MnFe2Co4Ni5 (Pmmm)

The starting structure is that of Ni3Fe (Pm-3m), with 1/3 of the Fe replaced by Mn and 4/9 of the Ni replaced by Co in one ordered arrangement.

The geometry is from PBEsol (our DFT code, 420 eV cutoff) under symmetry constraints. Single-point runs followed with r2SCAN (our DFT code) and LDA (VASP). Values from the machine-learned potential PET-OMat-S follow a separate relaxation.

Computing times, on virtual CPUs of a shared Intel Xeon (Granite Rapids) server
Method | k-points | One run
PBEsol (our DFT code) | 9×9×3 | 72 s on 16 CPUs
LDA (VASP) | 9×9×3 | not given
r2SCAN (our DFT code) | 9×9×3 | 7.6 min on 2 CPUs
PET-OMat-S | n/a | under 1 s on 1 CPU
One run is the wall time to compute the 12-atom cell from scratch, at fixed geometry with those k-points, plus any analysis of its bands, orbitals and charges, which differs between methods.

The density of states is a broadened average over interpolated bands, and can be 20% or more from the value at the Fermi level itself. The formation energy's elemental references include antiferromagnetic fcc Mn. The spins were started parallel, and another order may lie lower. The k-mesh alone can make changes of about 3% in the density of states, so its trend here is hardly resolved.

The crystal is orthorhombic (Pmmm). Its primitive cell in POSCAR format:
MnFe2Co4Ni5
1.0
3.4962 0 0
0 3.4945 0
0 0 10.3754
Mn Fe Co Ni
1 2 4 5
Direct
0 0 0.5
0 0 0.8328
0 0 0.1672
0.5 0 0
0 0.5 0.3334
0 0.5 0.6666
0.5 0.5 0.5
0 0.5 0
0.5 0.5 0.8343
0.5 0.5 0.1657
0.5 0 0.3318
0.5 0 0.6682

Formation energy (eV/atom): PBEsol gives −0.025, PET-OMat-S gives −0.041
Bulk modulus (GPa): PET-OMat-S gives 169
Density of states within 0.4 eV of E_F (states/eV per atom): PBEsol gives 1.04, r2SCAN gives 0.68, LDA gives 1.21

At 0 K, PET-OMat-S finds no imaginary vibration in a supercell of 48 atoms.